Y3Sc3B2N8 (R3m)

Y3Sc3B2N8 was derived from Y3Sc3Al2N8 (R3m; itself made from ScN by substitution) by replacing Al by B.

How was it computed?
The DFT code relaxed the cell in HSE06, with the DFT code's soft PAW datasets, plane waves to 420 eV, Gaussian smearing of 0.1 eV. A copy was also relaxed with r2SCAN, the hybrid HISS+SOC and the machine-learned potential PET-OMat-S.

Computing times, on virtual CPUs of a shared AMD EPYC server
Method | k-points | One run
HSE06 | 11×11×11 | 82 s on 16 CPUs
r2SCAN | 12×12×12 | 3.1 min on 2 CPUs
HISS+SOC | 5×5×5 | 3 min on 12 CPUs
PET-OMat-S | n/a | under 1 s on 1 CPU
One run is the wall time to compute the 16-atom cell from scratch, at fixed geometry with those k-points, plus any analysis of its bands, orbitals and charges, which differs between methods. Semilocal runs correct the energies, forces and stresses of HISS+SOC for a coarse k-mesh, and a single run's time leaves them out.

A machine-learned potential finds that this structure, once disturbed, distorts and gains at least 690 meV per atom. HISS is a doubly range-separated hybrid on PBE, with exact exchange only at middle range.

Where are the atoms?
The crystal is trigonal, R3m (No. 160, hexagonal axes), with a = 3.179 Å, c = 59.970 Å. Its sites are N 3a (0, 0, 0.6818), 3a (0, 0, 0.0640), 3a (0, 0, 0.4461), 3a (0, 0, 0.8216), 3a (0, 0, 0.1858), 3a (0, 0, 0.5656), 3a (0, 0, 0.9299), 3a (0, 0, 0.3054); B 3a (0, 0, 0.5037), 3a (0, 0, 0.2476); Sc 3a (0, 0, 0.9936), 3a (0, 0, 0.1344), 3a (0, 0, 0.6170); Y 3a (0, 0, 0.3729), 3a (0, 0, 0.7550), 3a (0, 0, 0.8757).

What does the calculation predict?
Property | HSE06 | r2SCAN | HISS+SOC | PET-OMat-S
Band gap (eV) | 0.82 | 0.34 | 1.33 | n/a
Formation energy (eV/atom) | −0.866 | −0.997 | n/a | −0.878
Volume per atom (Å³) | 10.94 | 11.10 | 10.84 | 11.15
Highest phonon at Γ (cm⁻¹) | n/a | n/a | n/a | 661

PBEsol in a DFT program disagrees on the band gap, giving 0.00 eV.

What is known of its stability?
At 0 K, PBEsol in a DFT program finds it unstable, with imaginary vibration at the zone centre (down to 521i cm⁻¹).